Crystal record: ZrAgZn4 (F-43m)

ZrAgZn4 was built from ZrAgCu4 (F-43m) by replacing Cu by Zn.

How was it computed?
r2SCAN: meta-GGA DFT, gave the structure
HSE06: hybrid DFT, relaxed for itself
PBEsol: plane-wave DFT, relaxed for itself
MACE-MPA-0: machine-learned potential, relaxed for itself

Computing times, on virtual CPUs of a shared Intel Xeon server
Method | k-points | One run
r2SCAN | 9×9×9 | 56 s on 1 CPU
PBEsol | 9×9×9 | 46 s on 1 CPU
r2SCAN (second run) | 9×9×9 | 40 s on 1 CPU
HSE06 | 7×7×7 | 88 s on 4 CPUs
MACE-MPA-0 | n/a | under 1 s on 1 CPU
One run is the wall time to compute the 6-atom cell from scratch, at fixed geometry with those k-points, plus any analysis of its bands, orbitals and charges, which differs between methods.

HSE06 tends to make a metal's bands too wide and its moments too large, so a GGA is often nearer to measurement. The density of states is a broadened average over interpolated bands, and can be 20% or more from the value at the Fermi level itself.

Where are the atoms?
The crystal is cubic, F-43m (No. 216), with a = 7.253 Å. Its sites are Zn 16e (0.126, 0.126, 0.626); Zr 4a (0, 0, 0); Ag 4c (1/4, 1/4, 1/4).

What does the calculation predict?
Property | Method and value
Formation energy (eV/atom) | r2SCAN gives −0.083, HSE06 gives −0.050, PBEsol gives −0.087, MACE-MPA-0 gives −0.053
Volume per atom (Å³) | r2SCAN gives 15.90, HSE06 gives 16.42, PBEsol gives 15.55, MACE-MPA-0 gives 16.34
Bulk modulus (GPa) | MACE-MPA-0 gives 80
Density of states at E_F (states/eV per atom) | r2SCAN gives 0.64, HSE06 gives 0.50, PBEsol gives 0.67
Highest phonon at Γ (cm⁻¹) | r2SCAN gives 281, HSE06 gives 275, PBEsol gives 289, MACE-MPA-0 gives 245

It has no band gap in r2SCAN, and the states at the Fermi level are mainly Zr d and Zn p. It has none in HSE06 either.

What is known of its stability?
At 0 K, r2SCAN finds no imaginary vibration at the zone centre, though PBEsol finds almost no stiffness against one strain.